Relaxed structures: BaBiO3

The amount of As in BaBiO3 was varied, by putting it in place of one Bi atom (site 1 of 2) in cells of 40 and 20 atoms. In each cell the atoms and the lattice relaxed.

BaBiO3 (C2/m), relaxed in r2SCAN+rVV10:
{"group": "C2/m", "cell": {"a": 10.601, "b": 6.124, "c": 6.19, "beta": 125.37}, "sites": [["Ba", "4i", 0.249, 0, 0.7429], ["Bi", "2a", 0, 0, 0], ["Bi", "2d", 0, 0.5, 0.5], ["O", "4i", 0.2396, 0.5, 0.8121], ["O", "8j", 0.0398, 0.2575, 0.3012]]}

BaBiO3 (C2/m), relaxed in PBEsol0:
{"group": "C2/m", "cell": {"a": 10.504, "b": 6.075, "c": 6.131, "beta": 125.3}, "sites": [["Ba", "4i", 0.2486, 0, 0.7416], ["Bi", "2a", 0, 0, 0], ["Bi", "2d", 0, 0.5, 0.5], ["O", "4i", 0.2379, 0.5, 0.8109], ["O", "8j", 0.0403, 0.2589, 0.3034]]}

As substituting for Bi (site 1 of 2) in BaBiO3 (C2/m), 12.5% As, relaxed in HSE06:
{"group": "C2/m", "cell": {"a": 12.228, "b": 12.143, "c": 10.528, "beta": 125.0}, "sites": [["As", "2a", 0, 0, 0], ["Ba", "4i", 0.1125, 0, 0.7577], ["Ba", "4i", 0.137, 0.5, 0.7527], ["Ba", "8j", 0.1183, 0.238, 0.2418], ["Bi", "2b", 0, 0.5, 0], ["Bi", "4e", 0.25, 0.25, 0], ["Bi", "4h", 0, 0.2491, 0.5], ["Bi", "4i", 0.2448, 0.5, 0.4835], ["O", "4i", 0.1204, 0, 0.2089], ["O", "4i", 0.1633, 0.5, 0.2391], ["O", "8j", 0.0959, 0.3796, 0.9557], ["O", "8j", 0.099, 0.1288, 0.4598], ["O", "8j", 0.1003, 0.3704, 0.4636], ["O", "8j", 0.1017, 0.1118, 0.9819], ["O", "8j", 0.1533, 0.2473, 0.7397]]}

As substituting for Bi (site 1 of 2) in BaBiO3 (C2/m), 12.5% As, relaxed in PBEsol:
{"group": "C2/m", "cell": {"a": 12.239, "b": 12.116, "c": 10.506, "beta": 125.1}, "sites": [["As", "2a", 0, 0, 0], ["Ba", "4i", 0.1131, 0, 0.7594], ["Ba", "4i", 0.1356, 0.5, 0.7516], ["Ba", "8j", 0.1175, 0.2391, 0.2414], ["Bi", "2b", 0, 0.5, 0], ["Bi", "4e", 0.25, 0.25, 0], ["Bi", "4h", 0, 0.249, 0.5], ["Bi", "4i", 0.2462, 0.5, 0.4863], ["O", "4i", 0.1244, 0, 0.2126], ["O", "4i", 0.1686, 0.5, 0.2401], ["O", "8j", 0.0943, 0.3783, 0.95], ["O", "8j", 0.0967, 0.1279, 0.4529], ["O", "8j", 0.0993, 0.3723, 0.4604], ["O", "8j", 0.1009, 0.1128, 0.9797], ["O", "8j", 0.1581, 0.2468, 0.7416]]}

As substituting for Bi (site 1 of 2) in BaBiO3 (C2/m), 12.5% As, relaxed in r2SCAN:
{"group": "C2/m", "cell": {"a": 12.275, "b": 12.172, "c": 10.561, "beta": 125.1}, "sites": [["As", "2a", 0, 0, 0], ["Ba", "4i", 0.1136, 0, 0.7585], ["Ba", "4i", 0.1372, 0.5, 0.7524], ["Ba", "8j", 0.1187, 0.2389, 0.2421], ["Bi", "2b", 0, 0.5, 0], ["Bi", "4e", 0.25, 0.25, 0], ["Bi", "4h", 0, 0.2489, 0.5], ["Bi", "4i", 0.2456, 0.5, 0.4854], ["O", "4i", 0.1199, 0, 0.2101], ["O", "4i", 0.1638, 0.5, 0.2403], ["O", "8j", 0.0968, 0.3789, 0.9559], ["O", "8j", 0.0997, 0.1282, 0.4596], ["O", "8j", 0.1017, 0.3711, 0.4653], ["O", "8j", 0.1025, 0.1121, 0.9833], ["O", "8j", 0.1534, 0.2466, 0.741]]}

As substituting for Bi (site 1 of 2) in BaBiO3 (C2/m), 12.5% As, relaxed in r2SCAN+rVV10:
{"group": "C2/m", "cell": {"a": 12.242, "b": 12.122, "c": 10.517, "beta": 125.16}, "sites": [["As", "2a", 0, 0, 0], ["Ba", "4i", 0.1145, 0, 0.7586], ["Ba", "4i", 0.137, 0.5, 0.7522], ["Ba", "8j", 0.1188, 0.2397, 0.2423], ["Bi", "2b", 0, 0.5, 0], ["Bi", "4e", 0.25, 0.25, 0], ["Bi", "4h", 0, 0.2488, 0.5], ["Bi", "4i", 0.2462, 0.5, 0.4872], ["O", "4i", 0.1204, 0, 0.2114], ["O", "4i", 0.1639, 0.5, 0.2406], ["O", "8j", 0.0969, 0.3788, 0.9557], ["O", "8j", 0.0998, 0.1281, 0.4596], ["O", "8j", 0.1011, 0.3711, 0.4645], ["O", "8j", 0.1027, 0.1122, 0.9837], ["O", "8j", 0.1539, 0.2463, 0.741]]}

As substituting for Bi (site 1 of 2) in BaBiO3 (C2/m), 12.5% As, relaxed in PBEsol0:
{"group": "C2/m", "cell": {"a": 12.131, "b": 12.025, "c": 10.42, "beta": 125.05}, "sites": [["As", "2a", 0, 0, 0], ["Ba", "4i", 0.1132, 0, 0.7578], ["Ba", "4i", 0.1368, 0.5, 0.7524], ["Ba", "8j", 0.1181, 0.2389, 0.2418], ["Bi", "2b", 0, 0.5, 0], ["Bi", "4e", 0.25, 0.25, 0], ["Bi", "4h", 0, 0.249, 0.5], ["Bi", "4i", 0.2455, 0.5, 0.4858], ["O", "4i", 0.1203, 0, 0.2105], ["O", "4i", 0.1635, 0.5, 0.2391], ["O", "8j", 0.0956, 0.3795, 0.955], ["O", "8j", 0.0986, 0.1287, 0.4591], ["O", "8j", 0.099, 0.3703, 0.4619], ["O", "8j", 0.102, 0.1118, 0.983], ["O", "8j", 0.1539, 0.2467, 0.7394]]}

As substituting for Bi (site 1 of 2) in BaBiO3 (C2/m), 25% As, relaxed in HSE06:
{"group": "C2/m", "cell": {"a": 10.378, "b": 5.999, "c": 10.502, "beta": 109.39}, "sites": [["As", "2a", 0, 0, 0], ["Ba", "4i", 0.1153, 0, 0.3588], ["Ba", "4i", 0.1355, 0.5, 0.8931], ["Bi", "2d", 0, 0.5, 0.5], ["Bi", "4i", 0.2415, 0.5, 0.2479], ["O", "4i", 0.0807, 0.5, 0.3402], ["O", "4i", 0.0981, 0, 0.8818], ["O", "8j", 0.1169, 0.2206, 0.1035], ["O", "8j", 0.1396, 0.256, 0.6]]}

As substituting for Bi (site 1 of 2) in BaBiO3 (C2/m), 25% As, relaxed in PBEsol:
{"group": "C2/m", "cell": {"a": 10.344, "b": 5.987, "c": 10.49, "beta": 109.06}, "sites": [["As", "2a", 0, 0, 0], ["Ba", "4i", 0.1168, 0, 0.3606], ["Ba", "4i", 0.135, 0.5, 0.8933], ["Bi", "2d", 0, 0.5, 0.5], ["Bi", "4i", 0.2433, 0.5, 0.2471], ["O", "4i", 0.0759, 0.5, 0.335], ["O", "4i", 0.0964, 0, 0.8764], ["O", "8j", 0.1193, 0.2219, 0.1014], ["O", "8j", 0.1432, 0.2529, 0.5979]]}

As substituting for Bi (site 1 of 2) in BaBiO3 (C2/m), 25% As, relaxed in r2SCAN:
{"group": "C2/m", "cell": {"a": 10.412, "b": 6.015, "c": 10.513, "beta": 109.22}, "sites": [["As", "2a", 0, 0, 0], ["Ba", "4i", 0.1162, 0, 0.3599], ["Ba", "4i", 0.134, 0.5, 0.8912], ["Bi", "2d", 0, 0.5, 0.5], ["Bi", "4i", 0.2428, 0.5, 0.2465], ["O", "4i", 0.0829, 0.5, 0.3411], ["O", "4i", 0.0982, 0, 0.8804], ["O", "8j", 0.1167, 0.2207, 0.1031], ["O", "8j", 0.1395, 0.2545, 0.6022]]}

As substituting for Bi (site 1 of 2) in BaBiO3 (C2/m), 25% As, relaxed in r2SCAN+rVV10:
{"group": "C2/m", "cell": {"a": 10.372, "b": 5.99, "c": 10.471, "beta": 109.13}, "sites": [["As", "2a", 0, 0, 0], ["Ba", "4i", 0.1164, 0, 0.3606], ["Ba", "4i", 0.1338, 0.5, 0.8905], ["Bi", "2d", 0, 0.5, 0.5], ["Bi", "4i", 0.2432, 0.5, 0.2458], ["O", "4i", 0.0827, 0.5, 0.3409], ["O", "4i", 0.0985, 0, 0.88], ["O", "8j", 0.1167, 0.2209, 0.103], ["O", "8j", 0.1398, 0.2542, 0.6021]]}

As substituting for Bi (site 1 of 2) in BaBiO3 (C2/m), 25% As, relaxed in PBEsol0:
{"group": "C2/m", "cell": {"a": 10.274, "b": 5.939, "c": 10.408, "beta": 109.26}, "sites": [["As", "2a", 0, 0, 0], ["Ba", "4i", 0.1152, 0, 0.3594], ["Ba", "4i", 0.1351, 0.5, 0.8931], ["Bi", "2d", 0, 0.5, 0.5], ["Bi", "4i", 0.2422, 0.5, 0.2474], ["O", "4i", 0.0797, 0.5, 0.3397], ["O", "4i", 0.0993, 0, 0.8819], ["O", "8j", 0.1163, 0.2207, 0.1036], ["O", "8j", 0.1402, 0.2555, 0.5991]]}
